Ho3Mn4Au4 (Fmm2)

The starting structure is that of Sr3Ir4Ga4 (I-43m), with Sr replaced by Ho, Ga replaced by Mn, and Ir replaced by Au.

Method
VASP relaxed the atoms and the lattice in PBE, with PBE PAW potentials (Mn_pv, Ho_3, Au), a 520 eV cutoff, Gaussian smearing of 0.1 eV and 5×5×5 k-points along the computed cell's own vectors. The spins are collinear and spin–orbit coupling is left out, so no moment has an orbital part. An atom's moment is the part within a sphere round it, so the atoms' moments needn't add up to the cell's. In a test, such moments on V to Ni lay typically 0.2 to 0.4 μB from measured ordered moments. In a test, a search of spin orders like the one below ended with antiparallel spins for three in four known antiferromagnets, and with parallel ones for seven in eight ferromagnets.

Computing times, on virtual CPUs of a shared Intel Xeon server
Method | k-points | Work | Runs | Total CPU time
PBE (VASP) | 5×5×5 | 1 cell of 11 atoms, relaxed | 26 | 7.5 h
A total includes any relaxation, mostly from another method's geometry, and further runs for band edges, spin states, other properties or references, whose cells and meshes can differ.

A machine-learned potential finds that the relaxed structure, once disturbed, distorts and gains about 41 meV per atom or more. The atoms moved far, or the cell changed much in shape, as it relaxed. So its bonds may not be those of the starting structure. The 4f electrons of Ho are frozen in the core, as in Ho³⁺, so no computed moment includes theirs. By Hund's rules the free ion has 10 μB, from spin and orbit together, and a crystal's field can lower that. The PBE formation energy is against the pure elements, each relaxed by the same method, and has no fitted corrections. In a test on known compounds, such values lay typically 0.05 eV per atom from measured enthalpies, and over 0.18 in one case of ten. It doesn't show whether the crystal is stable against other compounds.

Results
Property | Method and value
Net spin moment of the 11-atom cell, without the 4f electrons of Ho | PBE gives 0.50 μB
Formation energy | PBE gives −0.189 eV/atom
Volume | PBE gives 21.05 Å³ per atom

In PBE the state given has antiparallel spins that don't cancel, and no gap or one of under 0.1 eV. Its spins started with sizes of 4 μB on Mn. The crystal was first relaxed from a start with parallel spins, and two other patterns of signs were then tried at that geometry. The lower lay 84 meV per atom of Mn below the first state, so it was relaxed in its turn and is the one given. The first had parallel spins, with a net moment of 10.53 μB for this cell. An order that wasn't tried may lie lower. The relaxation kept the symmetry of the atoms and their starting spins. Any distortions of under 0.02 Å were then averaged out. The crystal started in the space group I-43m and ended in Fmm2. That change may belong to this one state at 0 K, and need not be seen in a sample.

Structure
The crystal is orthorhombic, Fmm2 (No. 42), with a = 10.779 Å, b = 11.144 Å, c = 7.711 Å. These and the sites are of the conventional cell, and the computed one has 11 atoms.

Element | Site | Position | Spin moment in PBE, without the 4f electrons of Ho (μB)
Mn | 8c | 0, 0.1234, 0.1094 | 3.28
Mn | 8d | 0.3803, 0, 0.4110 | −3.05
Ho | 8b | 1/4, 1/4, 0.4673 | −0.02
Ho | 4a | 0, 0, 0.5086 | 0.00
Au | 8c | 0, 0.3142, 0.2723 | 0.01
Au | 8d | 0.1913, 0, 0.2356 | 0.00